Relaxed structures: CrPt4Cu3

In CrPt4Cu3, every Cu atom was replaced by Ag or Au. Each began in the structure of CrPt4Cu3, and the atoms and the lattice relaxed within its symmetry.

CrPt4Au3 (I4/mmm), held on the lattice of CrPt4Cu3, spin-polarized, relaxed in PBEsol (VASP):
{"group": "I4/mmm", "cell": {"a": 3.851, "c": 14.431}, "sites": [["Au", "2b", 0, 0, 0.5], ["Au", "4e", 0, 0, 0.2504], ["Cr", "2a", 0, 0, 0], ["Pt", "8g", 0, 0.5, 0.1199]]}
